Tetragonal Mn4Pd4Pt5 from first principles

Mn4Pd4Pt5 was modelled from Fe4Pd4Ni5 (I4/m) by replacing Ni by Pt, then replacing Fe by Mn.

The geometry is from PBEsol (VASP, 500 eV cutoff) under symmetry constraints. Single-point runs followed with r2SCAN (Quantum ESPRESSO). Values from the machine-learned potential PET-OMat-S follow a separate relaxation.

Computing times, on virtual CPUs of a shared Intel Xeon server
Method | k-points | One run
PBEsol (VASP) | 8×8×8 | not given
r2SCAN (Quantum ESPRESSO) | 8×8×8 | 53 min on 16 CPUs
SCAN+rVV10 (VASP) | 8×8×8 | not given
PET-OMat-S | n/a | under 1 s on 1 CPU
PBEsol+DMFT (w2dynamics) | 10×10×10 | not given
One run is the wall time to compute the 13-atom cell from scratch, at fixed geometry with those k-points, plus any analysis of its bands, orbitals and charges, which differs between methods. DMFT's k-points and times are for primitive cells, which can have fewer atoms, and one run covers its bands and all the iterations of its loop.

The formation energy's elemental references include antiferromagnetic fcc Mn. The density of states is a broadened average over interpolated bands, and can be 20% or more from the value at the Fermi level itself. The spins were started parallel, and another order may lie lower.

The crystal is tetragonal (I4/m). Its primitive cell in POSCAR format:
Mn4Pd4Pt5
1.0
0 0 -3.8919
4.9063 -4.9063 -1.9459
-4.9063 -4.9063 1.9459
Mn Pt Pd
4 5 4
Direct
0.7686 0.0889 0.6262
0.2314 0.9111 0.3738
0.8576 0.3738 0.0889
0.1424 0.6262 0.9111
0 0 0
0.5531 0.1395 0.2457
0.4469 0.8605 0.7543
0.6926 0.7543 0.1395
0.3074 0.2457 0.8605
0.3842 0.5312 0.2997
0.6158 0.4688 0.7003
0.9154 0.7003 0.5312
0.0846 0.2997 0.4688

At 0 K, PET-OMat-S finds no imaginary vibration in a supercell of 26 atoms.

Formation energy (eV/atom): PBEsol gives −0.231, PET-OMat-S gives −0.312
Spin moment per atom (μB): PBEsol gives 1.31, r2SCAN gives 1.46
Volume per atom (Å³): PBEsol gives 14.41, PET-OMat-S gives 15.13
Bulk modulus (GPa): PET-OMat-S gives 159
Density of states within 0.4 eV of E_F (states/eV per atom): PBEsol gives 0.91, r2SCAN gives 0.55

It has no band gap in PBEsol, and the states at the Fermi level are mainly Pt d, Pd d and Mn d. Dynamical mean-field theory (PBEsol+DMFT in w2dynamics; U = 6 eV and J = 0.76 eV on Mn d; U = 5.1 eV and J = 0.7 eV on Pd d) describes the paramagnet at 600 K. Such results depend on U and J. The paramagnet is a bad metal, in which d electrons of Mn scatter too strongly to form quasiparticles, so it has no mass enhancement. It has unscreened d moments of up to 3.9 μB.